Computed properties of Ag2SnAsSe4 (P1)

The starting structure is a calculated one from the Alexandria database (agm004786216).

VASP relaxed the cell in r2SCAN, with PBE PAW potentials (As, Se, Ag, Sn_d), a 450 eV cutoff, Gaussian smearing of 0.1 eV. That geometry also served for the hybrid HSE06 (VASP). A copy was also relaxed with PBEsol (VASP) and the machine-learned potential PET-OMAD-S.

Computing times, on virtual CPUs of a shared Intel Xeon server
Method | k-points | One run
r2SCAN (VASP) | 10×6×5 | not given
r2SCAN (GPAW) | 10×6×5 | 7.4 min on 8 CPUs
PBEsol (VASP) | 10×6×5 | not given
MS1 (VASP) | 10×6×5 | not given
r2SCAN+rVV10 (VASP) | 10×6×5 | not given
HSE06 (VASP) | 10×6×6 | not given
PET-OMAD-S | n/a | under 1 s on 1 CPU
One run is the wall time to compute the 8-atom cell from scratch, at fixed geometry with those k-points, plus any analysis of its bands, orbitals and charges, which differs between methods. HSE06 (VASP) takes its exact exchange from every second k-point along each axis.

HSE06 tends to make a metal's bands too wide and its moments too large, so a GGA is often nearer to measurement. The density of states is a broadened average over interpolated bands, and can be 20% or more from the value at the Fermi level itself.

The crystal is triclinic (P1). Its primitive cell in POSCAR format:
Ag2SnAsSe4
1.0
4.1407 -0.0202 0.0104
2.0236 6.5604 -0.0237
0.1252 1.066 6.8733
As Se Ag Sn
1 4 2 1
Direct
0.527 0.0145 0.5083
0.0299 0.7769 0.3757
0.2868 0.2794 0.0844
0.6244 0.8055 0.8351
0.7778 0.274 0.5954
0.003 0.9991 0.9997
0.2266 0.533 0.7403
0.7152 0.5036 0.2325

At 0 K, PET-OMAD-S finds no imaginary vibration in a supercell of 64 atoms.

Property | r2SCAN | HSE06 | PBEsol | PET-OMAD-S
Formation energy (eV/atom) | −0.197 | n/a | −0.176 | −0.172
Volume per atom (Å³) | 23.39 | n/a | 21.73 | 21.67
Bulk modulus (GPa) | n/a | n/a | n/a | 45
Density of states within 0.4 eV of E_F (states/eV per atom) | 0.38 | 0.33 | 0.37 | n/a

It has no band gap in r2SCAN, and the states at the Fermi level are mainly Se p and Ag d. It has none in HSE06 either.